Relaxed structures: ZnTe

The amount of Cl in ZnTe was varied, by putting it in place of one Te atom in cells of 54, 32 and 16 atoms. In each cell the atoms and the lattice relaxed.

Cl substituting for Te in ZnTe (F-43m), 3.7% Cl, relaxed in r2SCAN (our DFT code):
{"group": "Imm2", "cell": {"a": 12.971, "b": 12.974, "c": 18.345}, "sites": [["Cl", "2b", 0, 0.5, 0.582], ["Te", "2b", 0, 0.5, 0.2486], ["Te", "2b", 0, 0.5, 0.9156], ["Te", "4c", 0.1666, 0, 0.7488], ["Te", "4c", 0.1667, 0, 0.4154], ["Te", "4c", 0.168, 0, 0.0825], ["Te", "4d", 0, 0.1666, 0.9154], ["Te", "4d", 0, 0.1667, 0.2487], ["Te", "4d", 0, 0.168, 0.5816], ["Te", "8e", 0.1655, 0.3336, 0.4161], ["Te", "8e", 0.1664, 0.3345, 0.7481], ["Te", "8e", 0.1666, 0.3334, 0.0821], ["Zn", "2a", 0, 0, 0.3321], ["Zn", "2a", 0, 0, 0.6653], ["Zn", "2a", 0, 0, 0.9988], ["Zn", "4c", 0.1665, 0.5, 0.8324], ["Zn", "4c", 0.1669, 0.5, 0.1655], ["Zn", "4c", 0.1672, 0.5, 0.4985], ["Zn", "4d", 0, 0.3328, 0.6656], ["Zn", "4d", 0, 0.3331, 0.9987], ["Zn", "4d", 0, 0.3335, 0.3317], ["Zn", "8e", 0.1664, 0.1671, 0.1654], ["Zn", "8e", 0.1668, 0.1668, 0.8321], ["Zn", "8e", 0.167, 0.1664, 0.4988]]}

Cl substituting for Te in ZnTe (F-43m), 3.7% Cl, relaxed in PBEsol (our DFT code):
{"group": "Imm2", "cell": {"a": 12.87, "b": 12.878, "c": 18.207}, "sites": [["Cl", "2b", 0, 0.5, 0.917], ["Te", "2b", 0, 0.5, 0.2506], ["Te", "2b", 0, 0.5, 0.5835], ["Te", "4c", 0.1666, 0, 0.0837], ["Te", "4c", 0.1667, 0, 0.7504], ["Te", "4c", 0.1678, 0, 0.4176], ["Te", "4d", 0, 0.1666, 0.2503], ["Te", "4d", 0, 0.1666, 0.5837], ["Te", "4d", 0, 0.1679, 0.9165], ["Te", "8e", 0.1656, 0.3333, 0.7509], ["Te", "8e", 0.1665, 0.3335, 0.417], ["Te", "8e", 0.1666, 0.3345, 0.0831], ["Zn", "2a", 0, 0, 0.0002], ["Zn", "2a", 0, 0, 0.3335], ["Zn", "2a", 0, 0, 0.667], ["Zn", "4c", 0.1665, 0.5, 0.1675], ["Zn", "4c", 0.1668, 0.5, 0.5004], ["Zn", "4c", 0.1675, 0.5, 0.8332], ["Zn", "4d", 0, 0.3329, 0.0005], ["Zn", "4d", 0, 0.3332, 0.3336], ["Zn", "4d", 0, 0.3335, 0.6665], ["Zn", "8e", 0.1663, 0.1673, 0.5002], ["Zn", "8e", 0.1666, 0.1666, 0.1669], ["Zn", "8e", 0.1673, 0.1662, 0.8338]]}

Cl substituting for Te in ZnTe (F-43m), 3.7% Cl, relaxed in r2SCAN+rVV10 (our DFT code):
{"group": "Imm2", "cell": {"a": 12.898, "b": 12.9, "c": 18.243}, "sites": [["Cl", "2a", 0, 0, 0.3051], ["Te", "2a", 0, 0, 0.6387], ["Te", "2a", 0, 0, 0.9718], ["Te", "4c", 0.1666, 0.5, 0.1386], ["Te", "4c", 0.1667, 0.5, 0.4719], ["Te", "4c", 0.1682, 0.5, 0.8049], ["Te", "4d", 0, 0.3318, 0.3057], ["Te", "4d", 0, 0.3333, 0.6386], ["Te", "4d", 0, 0.3334, 0.972], ["Te", "8e", 0.1655, 0.1663, 0.4712], ["Te", "8e", 0.1663, 0.1655, 0.1394], ["Te", "8e", 0.1666, 0.1666, 0.8053], ["Zn", "2b", 0, 0.5, 0.2222], ["Zn", "2b", 0, 0.5, 0.5553], ["Zn", "2b", 0, 0.5, 0.8884], ["Zn", "4c", 0.1662, 0, 0.3885], ["Zn", "4c", 0.1666, 0, 0.055], ["Zn", "4c", 0.1669, 0, 0.7219], ["Zn", "4d", 0, 0.166, 0.2222], ["Zn", "4d", 0, 0.1666, 0.5556], ["Zn", "4d", 0, 0.1669, 0.8887], ["Zn", "8e", 0.1664, 0.333, 0.722], ["Zn", "8e", 0.1668, 0.3331, 0.0553], ["Zn", "8e", 0.167, 0.3336, 0.3886]]}

Cl substituting for Te in ZnTe (F-43m), 6.25% Cl, relaxed in r2SCAN (our DFT code):
{"group": "I-43m", "cell": {"a": 12.222}, "sites": [["Cl", "2a", 0, 0, 0], ["Te", "6b", 0, 0, 0.5], ["Te", "24g", 0.0013, 0.2488, 0.2488], ["Zn", "8c", 0.1252, 0.1252, 0.8748], ["Zn", "24g", 0.1238, 0.3744, 0.6256]]}

Cl substituting for Te in ZnTe (F-43m), 6.25% Cl, relaxed in PBEsol (our DFT code):
{"group": "I-43m", "cell": {"a": 12.127}, "sites": [["Cl", "2a", 0, 0, 0], ["Te", "6b", 0, 0, 0.5], ["Te", "24g", 0.0014, 0.2488, 0.2488], ["Zn", "8c", 0.1246, 0.1246, 0.8754], ["Zn", "24g", 0.1238, 0.3743, 0.6257]]}

Cl substituting for Te in ZnTe (F-43m), 6.25% Cl, relaxed in r2SCAN+rVV10 (our DFT code):
{"group": "I-43m", "cell": {"a": 12.152}, "sites": [["Cl", "2a", 0, 0, 0], ["Te", "6b", 0, 0, 0.5], ["Te", "24g", 0.0012, 0.2487, 0.2487], ["Zn", "8c", 0.1245, 0.1245, 0.8755], ["Zn", "24g", 0.1238, 0.3743, 0.6257]]}

Cl substituting for Te in ZnTe (F-43m), 6.25% Cl, relaxed in HSE06 (VASP):
{"group": "I-43m", "cell": {"a": 12.296}, "sites": [["Cl", "2a", 0, 0, 0], ["Te", "6b", 0, 0, 0.5], ["Te", "24g", 0.0013, 0.2489, 0.7511], ["Zn", "8c", 0.126, 0.126, 0.126], ["Zn", "24g", 0.1237, 0.3745, 0.3745]]}

Cl substituting for Te in ZnTe (F-43m), 12.5% Cl, relaxed in r2SCAN (our DFT code):
{"group": "F-43m", "cell": {"a": 12.205}, "sites": [["Cl", "4c", 0.25, 0.25, 0.25], ["Te", "4d", 0.25, 0.25, 0.75], ["Te", "24f", 0, 0, 0.25], ["Zn", "16e", 0.1251, 0.1251, 0.8749], ["Zn", "16e", 0.1256, 0.1256, 0.3744]]}

Cl substituting for Te in ZnTe (F-43m), 12.5% Cl, relaxed in PBEsol (our DFT code):
{"group": "F-43m", "cell": {"a": 12.107}, "sites": [["Cl", "4d", 0.25, 0.25, 0.75], ["Te", "4c", 0.25, 0.25, 0.25], ["Te", "24f", 0, 0, 0.25], ["Zn", "16e", 0.125, 0.125, 0.125], ["Zn", "16e", 0.126, 0.126, 0.626]]}

Cl substituting for Te in ZnTe (F-43m), 12.5% Cl, relaxed in LDA (GPAW):
{"group": "F-43m", "cell": {"a": 11.917}, "sites": [["Cl", "4d", 0.25, 0.25, 0.75], ["Te", "4c", 0.25, 0.25, 0.25], ["Te", "24f", 0, 0, 0.2501], ["Zn", "16e", 0.125, 0.125, 0.125], ["Zn", "16e", 0.1261, 0.1261, 0.6261]]}

Cl substituting for Te in ZnTe (F-43m), 12.5% Cl, relaxed in r2SCAN+rVV10 (our DFT code):
{"group": "F-43m", "cell": {"a": 12.13}, "sites": [["Cl", "4a", 0, 0, 0], ["Te", "4b", 0, 0, 0.5], ["Te", "24g", 0.0002, 0.25, 0.25], ["Zn", "16e", 0.1239, 0.1239, 0.1239], ["Zn", "16e", 0.125, 0.125, 0.625]]}

Cl substituting for Te in ZnTe (F-43m), 12.5% Cl, relaxed in HSE06 (VASP):
{"group": "F-43m", "cell": {"a": 12.273}, "sites": [["Cl", "4a", 0, 0, 0], ["Te", "4b", 0, 0, 0.5], ["Te", "24g", 0, 0.25, 0.25], ["Zn", "16e", 0.1245, 0.1245, 0.8755], ["Zn", "16e", 0.1249, 0.1249, 0.3751]]}
